Relaxed structures: GeTe

The crystal structure of GeTe was changed from rocksalt to zinc blende, NiAs type or Pbcn. The composition was held, and the atoms and the lattice relaxed within each structure's symmetry.

GeTe (P63/mmc), relaxed in rVV10:
{"group": "P6_3/mmc", "cell": {"a": 4.247, "c": 7.39}, "sites": [["Ge", "2a", 0, 0, 0], ["Te", "2c", "1/3", "2/3", 0.25]]}

GeTe (Ibam), relaxed in rVV10:
{"group": "Ibam", "cell": {"a": 10.809, "b": 13.341, "c": 4.135}, "sites": [["Ge", "8j", 0.1066, 0.2534, 0.5], ["Te", "8j", 0.1754, 0.1214, 0]]}
